Relaxed structures: ScN

In ScN, one Sc atom in 16 was replaced by Ga, Sn or Pb. All runs used one cell of 32 atoms, in which the atoms and the lattice relaxed.

Ga substituting for Sc in ScN (P63/mmc), 1 in 16, relaxed in PBEsol (Quantum ESPRESSO):
{"group": "P-6m2", "cell": {"a": 7.342, "c": 8.914}, "sites": [["Ga", "1a", 0, 0, 0], ["N", "1c", "1/3", "2/3", 0], ["N", "1d", "1/3", "2/3", 0.5], ["N", "2g", 0, 0, 0.2554], ["N", "3j", 0.3213, 0.1606, 0], ["N", "3k", 0.3349, 0.1674, 0.5], ["N", "6n", 0.5, 0.0001, 0.2484], ["Sc", "1b", 0, 0, 0.5], ["Sc", "2h", "1/3", "2/3", 0.2516], ["Sc", "3j", 0.0029, 0.5014, 0], ["Sc", "3k", 0.501, 0.0021, 0.5], ["Sc", "6n", 0.3293, 0.1646, 0.2482]]}

Sn substituting for Sc in ScN (P63/mmc), 1 in 16, relaxed in PBEsol (Quantum ESPRESSO):
{"group": "P-6m2", "cell": {"a": 7.383, "c": 8.928}, "sites": [["N", "1c", "1/3", "2/3", 0], ["N", "1d", "1/3", "2/3", 0.5], ["N", "2g", 0, 0, 0.2525], ["N", "3j", 0.3317, 0.1659, 0], ["N", "3k", 0.3334, 0.1667, 0.5], ["N", "6n", 0.5004, 0.0008, 0.2494], ["Sc", "1b", 0, 0, 0.5], ["Sc", "2h", "1/3", "2/3", 0.2518], ["Sc", "3j", 0.0044, 0.5022, 0], ["Sc", "3k", 0.0008, 0.5004, 0.5], ["Sc", "6n", 0.3355, 0.1677, 0.2525], ["Sn", "1a", 0, 0, 0]]}

Pb substituting for Sc in ScN (P63/mmc), 1 in 16, relaxed in PBEsol (Quantum ESPRESSO):
{"group": "P-6m2", "cell": {"a": 7.428, "c": 8.982}, "sites": [["N", "1c", "1/3", "2/3", 0], ["N", "1d", "1/3", "2/3", 0.5], ["N", "2g", 0, 0, 0.2647], ["N", "3j", 0.3556, 0.1778, 0], ["N", "3k", 0.337, 0.1685, 0.5], ["N", "6n", 0.001, 0.5005, 0.2516], ["Pb", "1a", 0, 0, 0], ["Sc", "1b", 0, 0, 0.5], ["Sc", "2h", "1/3", "2/3", 0.2511], ["Sc", "3j", 0.0017, 0.5009, 0], ["Sc", "3k", 0.0011, 0.5006, 0.5], ["Sc", "6n", 0.3372, 0.1686, 0.253]]}
